Orthorhombic Gd3PtGe2 from first principles

The starting structure is that of Ho3NiGe2 (Pnma), with Ho replaced by Gd, and Ni replaced by Pt.

Method
VASP relaxed the atoms and the lattice in PBE+U, with PBE PAW potentials (Ge_d, Gd, Pt), a 520 eV cutoff, Gaussian smearing of 0.1 eV, U = 6 eV on Gd f and 2×6×2 k-points along the computed cell's own vectors. The spins are collinear and spin–orbit coupling is left out, so no moment has an orbital part. An atom's moment is the part within a sphere round it, so the atoms' moments needn't add up to the cell's. In a test, a search of spin orders like the one below ended with antiparallel spins for three in four known antiferromagnets, and with parallel ones for seven in eight ferromagnets.

Computing times, on virtual CPUs of a shared server
Method | k-points | Work | Runs | Total CPU time
PBE+U (VASP) | 2×6×2 | 1 cell of 24 atoms, relaxed | 4 | 140 h
A total includes any relaxation, mostly from another method's geometry, and further runs for band edges, spin states, other properties or references, whose cells and meshes can differ.

The PBE+U formation energy is against the pure elements, each relaxed by the same method, and has no fitted corrections. In a test on known compounds, such values lay typically 0.05 eV per atom from measured enthalpies, and over 0.18 in one case of ten. It doesn't show whether the crystal is stable against other compounds.

Structure
The crystal is orthorhombic (Pnma). Its 24-atom cell in JSON:
{"lattice_angstrom": [[11.7787, 0.0, 0.0], [0.0, 4.304, 0.0], [0.0, 0.0, 11.5619]], "species": ["Ge", "Ge", "Ge", "Ge", "Ge", "Ge", "Ge", "Ge", "Gd", "Gd", "Gd", "Gd", "Gd", "Gd", "Gd", "Gd", "Gd", "Gd", "Gd", "Gd", "Pt", "Pt", "Pt", "Pt"], "fractional": [[0.9872, 0.25, 0.8082], [0.4872, 0.25, 0.6918], [0.0128, 0.75, 0.1918], [0.5128, 0.75, 0.3082], [0.8106, 0.25, 0.5027], [0.3106, 0.25, 0.9973], [0.1894, 0.75, 0.4973], [0.6894, 0.75, 0.0027], [0.8789, 0.25, 0.0582], [0.3789, 0.25, 0.4418], [0.1211, 0.75, 0.9418], [0.6211, 0.75, 0.5582], [0.556, 0.25, 0.1254], [0.056, 0.25, 0.3746], [0.444, 0.75, 0.8746], [0.944, 0.75, 0.6254], [0.716, 0.25, 0.8068], [0.216, 0.25, 0.6932], [0.284, 0.75, 0.1932], [0.784, 0.75, 0.3068], [0.6279, 0.25, 0.3703], [0.1279, 0.25, 0.1297], [0.3721, 0.75, 0.6297], [0.8721, 0.75, 0.8703]]}

Spin moments in μB, in the same order of atoms:
PBE+U: −0.05 −0.05 −0.05 −0.05 −0.06 −0.06 −0.06 −0.06 6.97 6.97 6.97 6.97 6.97 6.97 6.97 6.97 6.99 6.99 6.99 6.99 −0.02 −0.02 −0.02 −0.02

Results
Net spin moment of the 24-atom cell: PBE+U gives 88.83 μB
Formation energy: PBE+U gives −0.929 eV/atom
Volume: PBE+U gives 24.42 Å³ per atom

In PBE+U the state given has parallel spins, and no gap or one of under 0.1 eV. Its spins started with sizes of 7 μB on Gd. The crystal was first relaxed from a start with parallel spins, and one other pattern of signs was then tried at that geometry. The first state is the one given. The other had antiparallel spins that don't cancel, with a net moment of 74.66 μB for this cell, and lay 6 meV per atom of Gd above it. So small a difference leaves the true order open. The relaxation kept the symmetry of the atoms and their starting spins. Any distortions of under 0.02 Å were then averaged out.